Relaxed structures: TiWCoPt

One point defect at a time was put into TiWCoPt: Ti vacancy; Co vacancy; Pt vacancy. The perfect cell has 32 atoms. Its lattice was held, and the atoms relaxed.

A neutral Ti vacancy in TiWCoPt (Pmmm), 32-atom cell, relaxed in r2SCAN:
{"group": "Fmmm", "cell": {"a": 7.908, "b": 14.657, "c": 15.45}, "sites": [["Co", "16j", 0.25, 0.25, 0.1222], ["Co", "16n", 0.2497, 0, 0.1234], ["Pt", "16m", 0, 0.1225, 0.1239], ["Pt", "16m", 0, 0.1253, 0.3769], ["Ti", "4b", 0, 0, 0.5], ["Ti", "8c", 0, 0.25, 0.25], ["Ti", "8h", 0, 0.2492, 0.5], ["Ti", "8i", 0, 0, 0.2508], ["W", "16k", 0.25, 0.1277, 0.25], ["W", "16o", 0.2365, 0.1134, 0]]}

A neutral Ti vacancy in TiWCoPt (Pmmm), 32-atom cell, relaxed in PBEsol:
{"group": "Fmmm", "cell": {"a": 7.858, "b": 14.593, "c": 15.371}, "sites": [["Co", "16j", 0.25, 0.25, 0.1222], ["Co", "16n", 0.2497, 0, 0.1243], ["Pt", "16m", 0, 0.1224, 0.124], ["Pt", "16m", 0, 0.1253, 0.3767], ["Ti", "4b", 0, 0, 0.5], ["Ti", "8c", 0, 0.25, 0.25], ["Ti", "8h", 0, 0.249, 0.5], ["Ti", "8i", 0, 0, 0.2509], ["W", "16k", 0.25, 0.1277, 0.25], ["W", "16o", 0.2372, 0.1136, 0]]}

A neutral Co vacancy in TiWCoPt (Pmmm), 32-atom cell, relaxed in r2SCAN:
{"group": "Fmmm", "cell": {"a": 7.908, "b": 14.657, "c": 15.45}, "sites": [["Co", "4a", 0, 0, 0], ["Co", "8c", 0, 0.25, 0.25], ["Co", "8h", 0, 0.248, 0.5], ["Co", "8i", 0, 0, 0.2569], ["Pt", "16k", 0.25, 0.1236, 0.25], ["Pt", "16o", 0.2476, 0.1269, 0], ["Ti", "16j", 0.25, 0.25, 0.1275], ["Ti", "16n", 0.2492, 0, 0.3773], ["W", "16m", 0, 0.1229, 0.1263], ["W", "16m", 0, 0.1304, 0.3767]]}

A neutral Co vacancy in TiWCoPt (Pmmm), 32-atom cell, relaxed in PBEsol:
{"group": "Fmmm", "cell": {"a": 7.858, "b": 14.593, "c": 15.371}, "sites": [["Co", "4b", 0, 0, 0.5], ["Co", "8c", 0, 0.25, 0.25], ["Co", "8h", 0, 0.2479, 0], ["Co", "8i", 0, 0, 0.2454], ["Pt", "16k", 0.25, 0.1234, 0.25], ["Pt", "16o", 0.2473, 0.1273, 0.5], ["Ti", "16j", 0.25, 0.25, 0.1278], ["Ti", "16n", 0.248, 0, 0.1221], ["W", "16m", 0, 0.1228, 0.3739], ["W", "16m", 0, 0.1296, 0.1235]]}

A neutral Pt vacancy in TiWCoPt (Pmmm), 32-atom cell, relaxed in r2SCAN:
{"group": "Fmmm", "cell": {"a": 7.908, "b": 14.657, "c": 15.45}, "sites": [["Co", "16k", 0.25, 0.1244, 0.25], ["Co", "16o", 0.2437, 0.1256, 0.5], ["Pt", "4b", 0, 0, 0.5], ["Pt", "8c", 0, 0.25, 0.25], ["Pt", "8h", 0, 0.2482, 0], ["Pt", "8i", 0, 0, 0.2482], ["Ti", "16m", 0, 0.1228, 0.1204], ["Ti", "16m", 0, 0.1236, 0.3727], ["W", "16j", 0.25, 0.25, 0.1264], ["W", "16n", 0.2481, 0, 0.1183]]}

A neutral Pt vacancy in TiWCoPt (Pmmm), 32-atom cell, relaxed in PBEsol:
{"group": "Fmmm", "cell": {"a": 7.858, "b": 14.593, "c": 15.371}, "sites": [["Co", "16k", 0.25, 0.1245, 0.25], ["Co", "16o", 0.2437, 0.1258, 0], ["Pt", "4a", 0, 0, 0], ["Pt", "8c", 0, 0.25, 0.25], ["Pt", "8h", 0, 0.2483, 0.5], ["Pt", "8i", 0, 0, 0.2514], ["Ti", "16m", 0, 0.1222, 0.3802], ["Ti", "16m", 0, 0.1237, 0.127], ["W", "16j", 0.25, 0.25, 0.1265], ["W", "16n", 0.2482, 0, 0.3813]]}
